Relaxed structures: LaFeO3

In LaFeO3, every La atom was replaced by Sc, Ti or Ce. Each began in the structure of LaFeO3, and the atoms and the lattice relaxed within its symmetry.

LaFeO3 (R-3c), spin-polarized, relaxed in PBEsol (GPAW):
{"group": "R-3c", "cell": {"a": 5.46, "c": 13.117}, "sites": [["Fe", "6b", 0, 0, 0], ["La", "6a", 0, 0, 0.25], ["O", "18e", 0, 0.449, 0.25]]}

LaFeO3 (R-3c), spin-polarized, relaxed in SOGGA (VASP):
{"group": "R-3c", "cell": {"a": 5.421, "c": 13.056}, "sites": [["Fe", "6b", 0, 0, 0], ["La", "6a", 0, 0, 0.25], ["O", "18e", 0, 0.4529, 0.25]]}

ScFeO3 (R-3c), spin-polarized, unstable to distortion according to a learned potential, relaxed in PBEsol (GPAW):
{"group": "R-3c", "cell": {"a": 5.207, "c": 12.012}, "sites": [["Fe", "6b", 0, 0, 0], ["O", "18e", 0, 0.3874, 0.25], ["Sc", "6a", 0, 0, 0.25]]}

ScFeO3 (R-3c), spin-polarized, unstable to distortion according to a learned potential, relaxed in SOGGA (VASP):
{"group": "R-3c", "cell": {"a": 5.191, "c": 11.948}, "sites": [["Fe", "6b", 0, 0, 0], ["O", "18e", 0, 0.3894, 0.25], ["Sc", "6a", 0, 0, 0.25]]}

TiFeO3 (R-3c), spin-polarized, not the ground state, unstable to distortion according to a learned potential, relaxed in SOGGA (VASP):
{"group": "R-3c", "cell": {"a": 5.346, "c": 12.282}, "sites": [["Fe", "6b", 0, 0, 0], ["O", "18e", 0, 0.3436, 0.25], ["Ti", "6a", 0, 0, 0.25]]}

TiFeO3 (R-3c), spin-polarized, not the ground state, unstable to distortion according to a learned potential, relaxed in r2SCAN (VASP):
{"group": "R-3c", "cell": {"a": 5.383, "c": 12.575}, "sites": [["Fe", "6b", 0, 0, 0], ["O", "18e", 0, 0.3402, 0.25], ["Ti", "6a", 0, 0, 0.25]]}
